Relaxed structures: Mo3Si4C7

Hydrostatic pressure was applied to Mo3Si4C7. The atoms and the lattice relaxed at each pressure.

Mo3Si4C7 (R3m), relaxed in PBEsol (Quantum ESPRESSO):
{"group": "R3m", "cell": {"a": 3.091, "c": 57.056}, "sites": [["C", "3a", 0, 0, 0.1515], ["C", "3a", 0, 0, 0.2568], ["C", "3a", 0, 0, 0.3885], ["C", "3a", 0, 0, 0.5381], ["C", "3a", 0, 0, 0.6777], ["C", "3a", 0, 0, 0.7744], ["C", "3a", 0, 0, 0.967], ["Mo", "3a", 0, 0, 0.189], ["Mo", "3a", 0, 0, 0.4251], ["Mo", "3a", 0, 0, 0.5721], ["Si", "3a", 0, 0, 0.0002], ["Si", "3a", 0, 0, 0.2896], ["Si", "3a", 0, 0, 0.7111], ["Si", "3a", 0, 0, 0.8088]]}

Mo3Si4C7 (R3m), at 2.5 GPa, relaxed in r2SCAN (VASP):
{"group": "R3m", "cell": {"a": 3.092, "c": 57.04}, "sites": [["C", "3a", 0, 0, 0.1512], ["C", "3a", 0, 0, 0.2571], ["C", "3a", 0, 0, 0.3882], ["C", "3a", 0, 0, 0.5383], ["C", "3a", 0, 0, 0.6776], ["C", "3a", 0, 0, 0.7743], ["C", "3a", 0, 0, 0.9671], ["Mo", "3a", 0, 0, 0.1891], ["Mo", "3a", 0, 0, 0.425], ["Mo", "3a", 0, 0, 0.5723], ["Si", "3a", 0, 0, 0.0002], ["Si", "3a", 0, 0, 0.2898], ["Si", "3a", 0, 0, 0.7109], ["Si", "3a", 0, 0, 0.8087]]}

Mo3Si4C7 (R3m), at 2.5 GPa, relaxed in PBEsol (Quantum ESPRESSO):
{"group": "R3m", "cell": {"a": 3.079, "c": 56.883}, "sites": [["C", "3a", 0, 0, 0.0329], ["C", "3a", 0, 0, 0.2256], ["C", "3a", 0, 0, 0.3223], ["C", "3a", 0, 0, 0.4619], ["C", "3a", 0, 0, 0.6115], ["C", "3a", 0, 0, 0.7431], ["C", "3a", 0, 0, 0.8485], ["Mo", "3a", 0, 0, 0.4279], ["Mo", "3a", 0, 0, 0.575], ["Mo", "3a", 0, 0, 0.8111], ["Si", "3a", 0, 0, 0.1912], ["Si", "3a", 0, 0, 0.2889], ["Si", "3a", 0, 0, 0.7104], ["Si", "3a", 0, 0, 0.9998]]}

Mo3Si4C7 (R3m), at 5 GPa, relaxed in r2SCAN (VASP):
{"group": "R3m", "cell": {"a": 3.081, "c": 56.874}, "sites": [["C", "3a", 0, 0, 0.0328], ["C", "3a", 0, 0, 0.2256], ["C", "3a", 0, 0, 0.3223], ["C", "3a", 0, 0, 0.4617], ["C", "3a", 0, 0, 0.6118], ["C", "3a", 0, 0, 0.7428], ["C", "3a", 0, 0, 0.8489], ["Mo", "3a", 0, 0, 0.4276], ["Mo", "3a", 0, 0, 0.575], ["Mo", "3a", 0, 0, 0.811], ["Si", "3a", 0, 0, 0.1913], ["Si", "3a", 0, 0, 0.2891], ["Si", "3a", 0, 0, 0.7102], ["Si", "3a", 0, 0, 0.9997]]}

Mo3Si4C7 (R3m), at 5 GPa, relaxed in PBEsol (Quantum ESPRESSO):
{"group": "R3m", "cell": {"a": 3.067, "c": 56.721}, "sites": [["C", "3a", 0, 0, 0.1514], ["C", "3a", 0, 0, 0.2569], ["C", "3a", 0, 0, 0.3885], ["C", "3a", 0, 0, 0.5381], ["C", "3a", 0, 0, 0.6778], ["C", "3a", 0, 0, 0.7745], ["C", "3a", 0, 0, 0.9671], ["Mo", "3a", 0, 0, 0.1888], ["Mo", "3a", 0, 0, 0.425], ["Mo", "3a", 0, 0, 0.5721], ["Si", "3a", 0, 0, 0.0003], ["Si", "3a", 0, 0, 0.2897], ["Si", "3a", 0, 0, 0.7111], ["Si", "3a", 0, 0, 0.8087]]}

Mo3Si4C7 (R3m), at 7.5 GPa, relaxed in r2SCAN (VASP):
{"group": "R3m", "cell": {"a": 3.07, "c": 56.716}, "sites": [["C", "3a", 0, 0, 0.1511], ["C", "3a", 0, 0, 0.2573], ["C", "3a", 0, 0, 0.3881], ["C", "3a", 0, 0, 0.5383], ["C", "3a", 0, 0, 0.6777], ["C", "3a", 0, 0, 0.7744], ["C", "3a", 0, 0, 0.9672], ["Mo", "3a", 0, 0, 0.1889], ["Mo", "3a", 0, 0, 0.425], ["Mo", "3a", 0, 0, 0.5724], ["Si", "3a", 0, 0, 0.0003], ["Si", "3a", 0, 0, 0.2899], ["Si", "3a", 0, 0, 0.7109], ["Si", "3a", 0, 0, 0.8087]]}

Mo3Si4C7 (R3m), at 7.5 GPa, relaxed in PBEsol (Quantum ESPRESSO):
{"group": "R3m", "cell": {"a": 3.056, "c": 56.572}, "sites": [["C", "3a", 0, 0, 0.1514], ["C", "3a", 0, 0, 0.257], ["C", "3a", 0, 0, 0.3884], ["C", "3a", 0, 0, 0.5382], ["C", "3a", 0, 0, 0.6778], ["C", "3a", 0, 0, 0.7745], ["C", "3a", 0, 0, 0.9672], ["Mo", "3a", 0, 0, 0.1887], ["Mo", "3a", 0, 0, 0.4249], ["Mo", "3a", 0, 0, 0.5721], ["Si", "3a", 0, 0, 0.0003], ["Si", "3a", 0, 0, 0.2898], ["Si", "3a", 0, 0, 0.711], ["Si", "3a", 0, 0, 0.8087]]}

Mo3Si4C7 (R3m), at 10 GPa, relaxed in r2SCAN (VASP):
{"group": "R3m", "cell": {"a": 3.059, "c": 56.566}, "sites": [["C", "3a", 0, 0, 0.151], ["C", "3a", 0, 0, 0.2573], ["C", "3a", 0, 0, 0.3881], ["C", "3a", 0, 0, 0.5383], ["C", "3a", 0, 0, 0.6777], ["C", "3a", 0, 0, 0.7744], ["C", "3a", 0, 0, 0.9673], ["Mo", "3a", 0, 0, 0.1888], ["Mo", "3a", 0, 0, 0.4249], ["Mo", "3a", 0, 0, 0.5724], ["Si", "3a", 0, 0, 0.0003], ["Si", "3a", 0, 0, 0.2899], ["Si", "3a", 0, 0, 0.7109], ["Si", "3a", 0, 0, 0.8086]]}

Mo3Si4C7 (R3m), at 10 GPa, relaxed in PBEsol (Quantum ESPRESSO):
{"group": "R3m", "cell": {"a": 3.045, "c": 56.426}, "sites": [["C", "3a", 0, 0, 0.0328], ["C", "3a", 0, 0, 0.2255], ["C", "3a", 0, 0, 0.3222], ["C", "3a", 0, 0, 0.4618], ["C", "3a", 0, 0, 0.6116], ["C", "3a", 0, 0, 0.7429], ["C", "3a", 0, 0, 0.8487], ["Mo", "3a", 0, 0, 0.4278], ["Mo", "3a", 0, 0, 0.5751], ["Mo", "3a", 0, 0, 0.8114], ["Si", "3a", 0, 0, 0.1913], ["Si", "3a", 0, 0, 0.289], ["Si", "3a", 0, 0, 0.7102], ["Si", "3a", 0, 0, 0.9997]]}
